Relaxed structures from a DFT study of Gd on Zn's site in ZnInGaO4 (R3m)

They can include metastable forms and reference structures, such as a clean host or a free molecule. Learned potentials proposed many of the starting structures, and made any amorphous part.

A periodic cell (Ga9GdIn9O36Zn8, charge +1), relaxed in r2SCAN:
63
Lattice="-4.966 -8.6013 0 4.966 -8.6013 0 -1.6553 -4.7785 8.5883" pbc="T T T"
Zn -0.014 -11.465 0.016
Zn 0 -5.738 0.002
O 1.665 -6.699 0.544
O -0.001 -15.138 0.591
O -1.652 -12.429 0.572
O 1.648 -12.424 0.563
O -3.173 -9.64 0.59
O 0.003 -9.564 0.572
O 3.173 -9.637 0.593
O -1.672 -6.696 0.552
O -0.004 -3.811 0.552
O 0.005 -17.208 2.402
O -1.668 -14.329 2.522
Ga -1.655 -12.423 2.55
Ga 1.643 -12.418 2.518
O -3.304 -11.475 2.524
O -0.01 -11.463 2.497
O 3.312 -11.474 2.55
Ga -0.002 -9.559 2.55
O -1.647 -8.604 2.522
O 1.643 -8.595 2.524
Ga -1.654 -6.7 2.517
Ga 1.659 -6.693 2.522
O 0.004 -5.737 2.502
Ga 0.009 -3.821 2.517
Ga -0.012 -15.256 2.567
O 1.659 -14.336 2.553
Ga -3.272 -9.58 2.586
Ga 3.272 -9.567 2.569
O -1.636 -18.113 4.479
O -3.289 -15.304 4.471
O -0.031 -15.333 4.477
O -4.937 -12.414 4.452
O -1.653 -12.428 4.498
O 1.616 -12.401 4.451
O 0.002 -9.559 4.499
O -3.335 -9.543 4.501
O -1.649 -6.722 4.451
In 1.634 -14.346 5.419
In 3.308 -11.446 5.422
In 0.022 -5.747 5.436
In -0.006 -17.198 5.614
In -1.665 -14.337 5.563
In -3.31 -11.471 5.553
In -0.008 -11.465 5.562
In -1.653 -8.599 5.556
In 1.651 -8.591 5.563
O -1.664 -4.774 6.414
O -1.666 -16.241 6.639
O -3.341 -13.383 6.607
O 0.022 -13.394 6.595
O -4.991 -10.537 6.604
O -1.668 -10.505 6.627
O 1.676 -10.525 6.595
O -3.303 -7.61 6.607
O -0.012 -7.616 6.608
Zn -3.243 -13.382 8.564
Zn -0.068 -13.379 8.554
Zn -4.932 -10.465 8.559
Zn 1.616 -10.46 8.555
Zn -3.337 -7.704 8.562
Zn 0.033 -7.708 8.565
Gd -1.65 -4.785 8.552

A periodic cell (Ga25GdIn25O100Zn24, charge +1), relaxed in r2SCAN:
175
Lattice="-8.2766 -4.7785 8.5883 0 9.557 8.5883 -8.2766 4.7785 -8.5883" pbc="T T T"
O -8.275 4.778 -6.194
Ga -9.977 3.796 -6.021
Ga -6.575 3.797 -6.02
Ga -8.275 6.744 -6.022
O -9.919 3.834 -4.108
O -6.637 3.833 -4.107
O -8.278 6.675 -4.109
In -13.245 1.913 -3.052
In -3.311 1.913 -3.054
In -8.278 10.517 -3.052
In -9.934 1.909 -3.039
In -6.622 1.908 -3.037
In -11.594 4.783 -3.039
In -8.279 4.781 -2.992
In -4.963 4.783 -3.037
In -9.938 7.651 -3.039
In -6.62 7.651 -3.039
O -11.594 2.868 -1.986
O -8.278 2.863 -1.977
O -4.963 2.867 -1.985
O -9.94 5.74 -1.977
O -6.618 5.74 -1.977
O -8.279 8.609 -1.986
Zn -11.587 2.869 -0.015
Zn -8.277 2.868 -0.008
Zn -4.968 2.869 -0.015
Zn -9.933 5.736 -0.009
Zn -6.622 5.736 -0.008
Zn -8.277 8.601 -0.016
O -13.26 1.904 0.545
O -9.936 1.913 0.546
O -6.619 1.913 0.547
O -3.295 1.903 0.543
O -11.589 4.777 0.546
O -8.278 4.78 0.546
O -4.965 4.777 0.547
O -9.931 7.65 0.546
O -6.624 7.65 0.546
O -8.278 10.533 0.545
Ga -11.575 -0.955 2.521
Ga -4.977 -0.955 2.521
Ga -8.276 -0.944 2.489
O -13.227 0.005 2.513
O -9.929 0.006 2.493
O -6.622 0.006 2.493
O -3.325 0.005 2.514
Ga -13.24 1.914 2.53
Ga -9.932 1.915 2.518
Ga -6.621 1.915 2.519
Ga -3.313 1.914 2.53
O -14.886 2.879 2.514
O -11.591 2.866 2.494
O -8.276 2.868 2.497
O -4.961 2.865 2.494
O -1.666 2.878 2.513
Ga -14.893 4.79 2.521
Ga -11.586 4.779 2.518
Ga -8.277 4.78 2.517
Ga -4.968 4.778 2.519
Ga -1.66 4.79 2.521
O -13.237 5.734 2.493
O -9.932 5.736 2.497
O -6.621 5.735 2.497
O -3.315 5.734 2.493
Ga -13.233 7.641 2.489
Ga -9.93 7.645 2.518
Ga -6.623 7.645 2.518
Ga -3.319 7.641 2.489
O -11.583 8.599 2.493
O -8.277 8.607 2.494
O -4.969 8.598 2.493
Ga -11.593 10.504 2.521
Ga -8.276 10.51 2.53
Ga -4.959 10.503 2.521
O -9.935 11.454 2.514
O -6.617 11.454 2.513
O -8.278 -0.924 4.44
O -13.219 7.634 4.439
O -3.337 7.633 4.44
O -11.586 -0.955 4.472
O -4.97 -0.956 4.472
O -13.246 1.912 4.478
O -9.936 1.914 4.465
O -6.621 1.914 4.465
O -3.31 1.913 4.477
O -14.901 4.785 4.471
O -11.591 4.779 4.465
O -8.278 4.781 4.462
O -4.966 4.779 4.466
O -1.655 4.785 4.472
O -6.624 7.649 4.465
O -9.933 7.651 4.465
O -11.592 10.514 4.471
O -8.278 10.517 4.478
O -4.965 10.513 4.472
In -8.278 -2.837 5.411
In -14.876 8.59 5.412
In -1.68 8.59 5.411
In -9.933 0.007 5.536
In -6.623 0.006 5.536
In -11.587 2.871 5.538
In -8.279 2.871 5.532
In -4.969 2.87 5.537
In -13.242 5.736 5.536
In -9.933 5.736 5.532
In -6.624 5.736 5.532
In -3.315 5.735 5.537
In -11.587 8.602 5.536
In -8.278 8.601 5.538
In -4.971 8.601 5.536
O -9.911 -1.929 6.585
O -6.646 -1.932 6.586
O -11.584 0.956 6.599
O -8.278 0.954 6.594
O -4.972 0.955 6.599
O -13.245 3.831 6.598
O -9.934 3.826 6.59
O -6.623 3.826 6.59
O -3.312 3.831 6.598
O -14.909 6.724 6.587
O -11.594 6.695 6.593
O -8.279 6.692 6.59
O -4.963 6.694 6.594
O -1.648 6.725 6.587
O -3.283 9.55 6.585
O -13.275 9.552 6.587
O -9.939 9.557 6.598
O -6.619 9.556 6.599
Zn -9.979 -1.832 8.545
Zn -6.575 -1.833 8.546
Zn -14.853 6.612 8.547
Zn -1.7 6.612 8.547
Zn -13.152 9.559 8.547
Zn -3.403 9.559 8.545
Zn -11.599 0.965 8.564
Zn -8.277 0.962 8.558
Zn -4.955 0.965 8.563
Zn -13.242 3.81 8.563
Zn -9.932 3.824 8.552
Zn -6.621 3.824 8.552
Zn -3.312 3.811 8.563
Zn -11.583 6.688 8.558
Zn -8.276 6.691 8.552
Zn -4.97 6.688 8.558
Zn -9.919 9.564 8.563
Zn -6.634 9.564 8.564
O -9.94 0.034 9.136
O -6.614 0.033 9.136
O -11.584 2.871 9.119
O -8.277 2.873 9.114
O -4.969 2.87 9.119
O -13.219 5.711 9.137
O -9.928 5.733 9.114
O -6.625 5.733 9.114
O -3.335 5.713 9.136
O -11.555 8.594 9.137
O -8.277 8.598 9.119
O -4.998 8.593 9.136
O -8.277 -2.7 9.166
O -14.754 8.519 9.164
O -1.8 8.519 9.166
O -8.276 0.948 11.072
Ga -8.276 2.859 11.067
O -9.935 3.821 11.08
O -6.616 3.821 11.079
Ga -9.939 5.74 11.066
Ga -6.613 5.74 11.067
O -11.594 6.695 11.071
O -8.276 6.696 11.079
O -4.958 6.695 11.072
O -8.277 2.842 13.008
O -6.598 5.75 13.008
O -9.957 5.751 13.008
O -8.279 4.782 14.999
Gd -8.277 4.779 17.14

A periodic cell (Ga9GdIn9O36Zn8, charge +1), relaxed in HSE06:
63
Lattice="-4.966 -8.6013 0 4.966 -8.6013 0 -1.6553 -4.7785 8.5883" pbc="T T T"
Zn -0.013 -11.463 0.009
O 1.665 -6.698 0.548
O -0.001 -15.134 0.596
O -1.652 -12.426 0.573
O 1.647 -12.423 0.571
O -3.175 -9.637 0.595
O 0.001 -9.562 0.573
O 3.17 -9.638 0.596
O -1.672 -6.695 0.557
O -0.005 -3.809 0.556
O 0.004 -17.207 2.411
O -1.667 -14.33 2.53
Ga -1.655 -12.424 2.548
Ga 1.643 -12.418 2.522
O -3.303 -11.476 2.529
O -0.01 -11.464 2.501
Ga -0.002 -9.559 2.548
O -1.647 -8.606 2.528
O 1.643 -8.595 2.532
Ga -1.653 -6.7 2.518
Ga 1.659 -6.693 2.524
O 0.006 -5.738 2.504
Ga 0.009 -3.822 2.518
Ga -0.01 -15.251 2.569
O 1.661 -14.335 2.559
O 3.312 -11.476 2.557
Ga -3.27 -9.582 2.589
Ga 3.269 -9.571 2.569
O -1.638 -18.118 4.478
O -3.289 -15.305 4.475
O -0.028 -15.329 4.478
O -4.937 -12.415 4.454
O -1.652 -12.427 4.497
O 1.618 -12.403 4.454
O 0.002 -9.561 4.498
O -3.331 -9.546 4.502
O -1.649 -6.721 4.454
In 1.633 -14.347 5.422
In 3.309 -11.446 5.424
In 0.023 -5.748 5.436
In -0.003 -17.201 5.604
In -1.663 -14.334 5.562
In -3.31 -11.472 5.553
In -0.007 -11.466 5.56
In -1.653 -8.601 5.554
In 1.649 -8.596 5.561
O -1.662 -4.776 6.411
O -1.664 -16.243 6.621
O -3.339 -13.383 6.598
O 0.02 -13.391 6.588
O -4.988 -10.534 6.596
O -1.667 -10.507 6.614
O 1.675 -10.525 6.588
O -3.304 -7.615 6.596
O -0.012 -7.62 6.598
Zn -3.244 -13.38 8.563
Zn -0.072 -13.377 8.553
Zn -4.932 -10.459 8.557
Zn -1.658 -10.514 8.585
Zn 1.615 -10.455 8.554
Zn -3.342 -7.706 8.558
Zn 0.032 -7.707 8.563
Gd -1.652 -4.783 8.559

A periodic cell (Ga9GdIn9O36Zn8, net moment 1 μB), relaxed in HSE06:
63
Lattice="-4.966 -8.6013 0 4.966 -8.6013 0 -1.6553 -4.7785 8.5883" pbc="T T T"
Zn -0.014 -11.458 0.016
Zn -0.002 -5.73 0
O 1.666 -6.693 0.546
O 0.002 -15.123 0.593
O -1.656 -12.419 0.571
O 1.651 -12.419 0.569
O -3.183 -9.627 0.583
O -0.002 -9.555 0.57
O 3.172 -9.634 0.591
O -1.675 -6.687 0.556
O -0.007 -3.804 0.556
O 0.001 -17.198 2.405
O -1.67 -14.32 2.524
Ga -1.657 -12.416 2.547
Ga 1.64 -12.41 2.522
O -3.306 -11.465 2.524
O -0.012 -11.457 2.488
Ga -0.004 -9.553 2.547
O -1.651 -8.599 2.521
O 1.639 -8.589 2.524
Ga -1.654 -6.694 2.518
Ga 1.658 -6.687 2.524
O 0.003 -5.731 2.499
Ga 0.008 -3.815 2.518
Ga -0.014 -15.245 2.568
O 1.658 -14.327 2.569
O 3.309 -11.468 2.563
Ga -3.276 -9.572 2.584
Ga 3.267 -9.561 2.568
O -1.637 -18.107 4.477
O -3.29 -15.299 4.473
O -0.033 -15.325 4.477
O -4.937 -12.412 4.452
O -1.651 -12.419 4.496
O 1.615 -12.395 4.455
O 0 -9.555 4.496
O -3.335 -9.539 4.499
O -1.647 -6.716 4.451
In 1.632 -14.342 5.421
In 3.307 -11.437 5.425
In 0.024 -5.745 5.443
In -0.007 -17.193 5.617
In -1.665 -14.331 5.568
In -3.31 -11.467 5.556
In -0.007 -11.458 5.571
In -1.654 -8.594 5.558
In 1.65 -8.589 5.567
O -1.661 -4.771 6.405
O -1.666 -16.237 6.632
O -3.34 -13.378 6.599
O 0.022 -13.387 6.589
O -4.99 -10.533 6.595
O -1.668 -10.5 6.618
O 1.676 -10.519 6.591
O -3.302 -7.607 6.597
O -0.011 -7.615 6.6
Gd 3.307 -13.372 8.549
Zn -3.246 -13.372 8.563
Zn -0.072 -13.373 8.554
Zn -4.929 -10.454 8.551
Zn 1.614 -10.448 8.555
Zn -3.339 -7.699 8.556
Zn 0.028 -7.699 8.563

A periodic cell (Ga9GdIn9O36Zn8, charge +1), relaxed in DD-RSH-CAM:
63
Lattice="-4.966 -8.6013 0 4.966 -8.6013 0 -1.6553 -4.7785 8.5883" pbc="T T T"
Zn -0.012 -11.463 0.01
Zn -0.002 -5.735 0
O -0.001 -15.139 0.606
O -1.652 -12.424 0.581
O 1.648 -12.423 0.582
O -3.18 -9.634 0.601
O 0 -9.563 0.58
O 3.175 -9.635 0.605
O -1.672 -6.695 0.567
O 1.665 -6.698 0.558
O -0.005 -3.808 0.566
O 0.003 -17.205 2.414
O -1.668 -14.331 2.534
Ga -1.656 -12.424 2.546
Ga 1.642 -12.418 2.524
O -3.304 -11.475 2.53
O -0.011 -11.463 2.502
Ga -0.002 -9.559 2.546
O -1.647 -8.606 2.53
O 1.643 -8.595 2.535
Ga -1.653 -6.701 2.521
Ga 1.659 -6.694 2.527
O 0.006 -5.739 2.508
Ga 0.01 -3.821 2.52
Ga -0.01 -15.249 2.571
O 1.661 -14.335 2.564
O 3.312 -11.476 2.56
Ga -3.27 -9.582 2.586
Ga 3.268 -9.572 2.569
O -1.639 -18.121 4.474
O -3.291 -15.305 4.476
O -0.027 -15.327 4.476
O -4.939 -12.415 4.451
O -1.653 -12.425 4.492
O 1.621 -12.405 4.452
O 0 -9.561 4.492
O -3.329 -9.548 4.494
O -1.65 -6.72 4.452
In 1.633 -14.346 5.426
In 3.308 -11.444 5.428
In 0.021 -5.746 5.437
In -0.001 -17.204 5.598
In -1.662 -14.33 5.559
In -3.312 -11.471 5.55
In -0.005 -11.465 5.554
In -1.654 -8.602 5.551
In 1.648 -8.602 5.558
O -1.662 -4.775 6.398
O -1.664 -16.243 6.605
O -3.337 -13.382 6.588
O 0.018 -13.388 6.579
O -4.986 -10.532 6.588
O -1.666 -10.508 6.602
O 1.671 -10.525 6.581
O -3.305 -7.62 6.587
O -0.011 -7.622 6.587
Zn -3.244 -13.382 8.567
Zn -0.072 -13.38 8.559
Zn -4.933 -10.458 8.563
Zn 1.617 -10.454 8.561
Zn -3.344 -7.705 8.563
Zn 0.035 -7.705 8.566
Gd -1.653 -4.784 8.551

A periodic cell (Ga9GdIn9O36Zn8, net moment 1 μB), relaxed in DD-RSH-CAM:
63
Lattice="-4.966 -8.6013 0 4.966 -8.6013 0 -1.6553 -4.7785 8.5883" pbc="T T T"
Zn -0.012 -11.458 0.013
Zn -0.003 -5.729 0.003
O 0.001 -15.125 0.603
O -1.654 -12.417 0.581
O 1.65 -12.418 0.583
O -3.184 -9.627 0.594
O -0.002 -9.556 0.58
O 3.17 -9.634 0.602
O -1.676 -6.688 0.568
O 1.666 -6.692 0.557
O -0.007 -3.801 0.567
O -0.001 -17.197 2.414
O -1.67 -14.321 2.526
Ga -1.657 -12.416 2.55
Ga 1.641 -12.411 2.529
O -3.306 -11.466 2.523
O -0.011 -11.457 2.492
Ga -0.005 -9.552 2.55
O -1.651 -8.599 2.522
O 1.639 -8.589 2.527
Ga -1.656 -6.693 2.524
Ga 1.657 -6.686 2.528
O 0.003 -5.731 2.499
Ga 0.007 -3.814 2.523
Ga -0.012 -15.241 2.572
O 1.657 -14.327 2.563
O 3.308 -11.468 2.559
Ga -3.274 -9.574 2.588
Ga 3.265 -9.565 2.572
O -1.643 -18.114 4.475
O -3.292 -15.297 4.474
O -0.029 -15.318 4.475
O -4.938 -12.411 4.452
O -1.653 -12.418 4.493
O 1.617 -12.396 4.456
O 0 -9.555 4.493
O -3.33 -9.541 4.494
O -1.648 -6.715 4.453
In 1.632 -14.341 5.419
In 3.309 -11.438 5.421
In 0.024 -5.743 5.436
In -3.309 -11.465 5.55
In -0.002 -17.197 5.595
In -1.662 -14.325 5.56
In -0.008 -11.459 5.56
In -1.654 -8.598 5.551
In 1.647 -8.593 5.56
O -1.661 -4.771 6.399
O -1.661 -16.239 6.611
O -3.336 -13.377 6.589
O 0.02 -13.384 6.581
O -4.986 -10.527 6.586
O -1.665 -10.502 6.608
O 1.674 -10.519 6.582
O -3.305 -7.613 6.586
O -0.011 -7.617 6.589
Zn -3.245 -13.374 8.566
Zn -0.076 -13.373 8.558
Gd 3.306 -13.373 8.56
Zn -4.931 -10.45 8.556
Zn 1.615 -10.444 8.559
Zn -3.345 -7.701 8.558
Zn 0.031 -7.7 8.566
